Relaxed structures: CsKLi2Te2

In CsKLi2Te2, every K atom was replaced by Na or Rb. Each began in the structure of CsKLi2Te2, and the atoms and the lattice relaxed within its symmetry.

CsKLi2Te2 (P4mm), relaxed in PBEsol (VASP):
{"group": "P4mm", "cell": {"a": 4.878, "c": 8.109}, "sites": [["Cs", "1a", 0, 0, 0.9981], ["K", "1b", 0.5, 0.5, 0.341], ["Li", "2c", 0, 0.5, 0.6502], ["Te", "1a", 0, 0, 0.4627], ["Te", "1b", 0.5, 0.5, 0.8278]]}

CsKLi2Te2 (P4mm), relaxed in HSE06 (VASP):
{"group": "P4mm", "cell": {"a": 4.929, "c": 8.276}, "sites": [["Cs", "1a", 0, 0, 0.9976], ["K", "1b", 0.5, 0.5, 0.349], ["Li", "2c", 0, 0.5, 0.6493], ["Te", "1a", 0, 0, 0.4629], ["Te", "1b", 0.5, 0.5, 0.8218]]}

CsKLi2Te2 (P4mm), relaxed in AM05 (SIESTA):
{"group": "P4mm", "cell": {"a": 4.927, "c": 8.225}, "sites": [["Cs", "1a", 0, 0, 0.9936], ["K", "1b", 0.5, 0.5, 0.3509], ["Li", "2c", 0, 0.5, 0.6496], ["Te", "1a", 0, 0, 0.4608], ["Te", "1b", 0.5, 0.5, 0.8254]]}

CsNaLi2Te2 (P4mm), relaxed in r2SCAN (VASP):
{"group": "P4mm", "cell": {"a": 4.699, "c": 8.953}, "sites": [["Cs", "1a", 0, 0, 0.0064], ["Li", "2c", 0, 0.5, 0.6387], ["Na", "1b", 0.5, 0.5, 0.4064], ["Te", "1a", 0, 0, 0.4418], ["Te", "1b", 0.5, 0.5, 0.798]]}

CsNaLi2Te2 (P4mm), relaxed in HSE06 (VASP):
{"group": "P4mm", "cell": {"a": 4.693, "c": 8.917}, "sites": [["Cs", "1a", 0, 0, 0.0053], ["Li", "2c", 0, 0.5, 0.6384], ["Na", "1b", 0.5, 0.5, 0.4076], ["Te", "1a", 0, 0, 0.442], ["Te", "1b", 0.5, 0.5, 0.7983]]}

CsNaLi2Te2 (P4mm), relaxed in AM05 (SIESTA):
{"group": "P4mm", "cell": {"a": 4.712, "c": 8.78}, "sites": [["Cs", "1a", 0, 0, 0.001], ["Li", "2c", 0, 0.5, 0.6394], ["Na", "1b", 0.5, 0.5, 0.4047], ["Te", "1a", 0, 0, 0.4412], ["Te", "1b", 0.5, 0.5, 0.8042]]}

CsRbLi2Te2 (P4mm), relaxed in HSE06 (VASP):
{"group": "P4mm", "cell": {"a": 5.0, "c": 8.206}, "sites": [["Cs", "1a", 0, 0, 0.9948], ["Li", "2c", 0, 0.5, 0.653], ["Rb", "1b", 0.5, 0.5, 0.3296], ["Te", "1a", 0, 0, 0.4718], ["Te", "1b", 0.5, 0.5, 0.8279]]}

CsRbLi2Te2 (P4mm), relaxed in AM05 (SIESTA):
{"group": "P4mm", "cell": {"a": 4.999, "c": 8.163}, "sites": [["Cs", "1a", 0, 0, 0.9904], ["Li", "2c", 0, 0.5, 0.6526], ["Rb", "1b", 0.5, 0.5, 0.3337], ["Te", "1a", 0, 0, 0.4699], ["Te", "1b", 0.5, 0.5, 0.8308]]}

CsRbLi2Te2 (P4mm), held on the lattice of CsKLi2Te2, relaxed in PBEsol (VASP):
{"group": "P4mm", "cell": {"a": 4.878, "c": 8.109}, "sites": [["Cs", "1a", 0, 0, 0.9992], ["Li", "2c", 0, 0.5, 0.6527], ["Rb", "1b", 0.5, 0.5, 0.3235], ["Te", "1a", 0, 0, 0.4696], ["Te", "1b", 0.5, 0.5, 0.8324]]}

CsRbLi2Te2 (P4mm), held on the lattice of CsKLi2Te2, relaxed in r2SCAN (VASP):
{"group": "P4mm", "cell": {"a": 4.939, "c": 8.266}, "sites": [["Cs", "1a", 0, 0, 0.001], ["Li", "2c", 0, 0.5, 0.6527], ["Rb", "1b", 0.5, 0.5, 0.3239], ["Te", "1a", 0, 0, 0.4707], ["Te", "1b", 0.5, 0.5, 0.829]]}

CsRbLi2Te2 (P4mm), held on the lattice of CsKLi2Te2, relaxed in HSE06 (VASP):
{"group": "P4mm", "cell": {"a": 4.925, "c": 8.292}, "sites": [["Cs", "1a", 0, 0, 0.9981], ["Li", "2c", 0, 0.5, 0.6524], ["Rb", "1b", 0.5, 0.5, 0.328], ["Te", "1a", 0, 0, 0.4706], ["Te", "1b", 0.5, 0.5, 0.8284]]}

CsRbLi2Te2 (P4mm), held on the lattice of CsKLi2Te2, relaxed in AM05 (SIESTA):
{"group": "P4mm", "cell": {"a": 4.927, "c": 8.231}, "sites": [["Cs", "1a", 0, 0, 0.9938], ["Li", "2c", 0, 0.5, 0.6525], ["Rb", "1b", 0.5, 0.5, 0.3314], ["Te", "1a", 0, 0, 0.4686], ["Te", "1b", 0.5, 0.5, 0.8313]]}
